Tetragonal HfCrIr6 from first principles

This crystal was modelled from TiCrIr6 (P4/mmm) by replacing Ti by Hf.

We optimised the atoms and lattice with plane-wave PBEsol in VASP, keeping the symmetry. We then ran the hybrid HSE06 (our DFT code) on the result.

Computing times, on virtual CPUs of a shared AMD EPYC server
Method | k-points | One run
PBEsol (VASP) | 7×7×9 | not given
mTASK (VASP) | 7×7×9 | not given
r2SCAN (our DFT code) | 7×7×9 | 2.4 min on 2 CPUs
HSE06 (our DFT code) | 6×6×7 | 54 s on 8 CPUs
PBEsol+DMFT (w2dynamics) | 10×8×8 | not given
One run is the wall time to compute the 8-atom cell from scratch, at fixed geometry with those k-points, plus any analysis of its bands, orbitals and charges, which differs between methods. DMFT's k-points and times are for primitive cells, which can have fewer atoms, and one run covers its bands and all the iterations of its loop.

The anisotropy is the energy with the spins across an axis, as a mean over such directions, less that with them along it. Here that axis is the crystal's main axis of symmetry. It is the spin-orbit part alone, with no dipolar or shape energy, for a perfectly ordered crystal at 0 K, from the magnetic force theorem on a finer k-mesh than the one listed (in the first method, 12×12×17). In tests on 17 metals, PBEsol gave the measured sign for 16, but came within a factor of two for only 10. HSE06 tends to make a metal's bands too wide and its moments too large, so a GGA is often nearer to measurement. Bulk HfCrIr6 was computed with parallel spins. At its relaxed geometry under PBEsol, one antiparallel start ends within 15 meV per magnetic atom, so the true order is left open.

The crystal is tetragonal (P4/mmm). Its primitive cell in extended XYZ format, in Å:
8
Lattice="5.4707 0 0 0 5.4707 0 0 0 3.8221" pbc="T T T"
Hf 0 0 0
Cr 2.735 2.735 0
Ir 0 2.735 0
Ir 2.735 0 0
Ir 1.428 1.428 1.911
Ir 4.043 4.043 1.911
Ir 4.043 1.428 1.911
Ir 1.428 4.043 1.911

Formation energy (eV/atom): PBEsol gives −0.479
Spin moment per atom (μB): PBEsol gives 0.07, HSE06 gives 0.19
Volume per atom (Å³): PBEsol gives 14.30
Magnetocrystalline anisotropy (positive for an easy axis), in meV/atom: PBEsol gives −0.155

It has no band gap in PBEsol, and the states at the Fermi level are mainly Ir d and Cr d. It has none in HSE06 either. In our DFT code, PBEsol gives a magnetocrystalline anisotropy (positive for an easy axis) of −0.134 meV/atom. With levels on about a quarter more k-points along each axis than its usual fine mesh, PBEsol gives a magnetocrystalline anisotropy (positive for an easy axis) of −0.130 meV/atom. LDA in our DFT code disagrees on the magnetocrystalline anisotropy (positive for an easy axis), giving −0.039 meV/atom. Dynamical mean-field theory (PBEsol+DMFT in w2dynamics; U = 4.5 eV and J = 0.7 eV on Cr d) describes the paramagnet at 600 K. Such results depend on U and J. The paramagnet is a Fermi liquid. It has a mass enhancement of 1.2 and no large unscreened d moment.

At 0 K, PBEsol in our DFT code finds no imaginary vibration at the zone centre.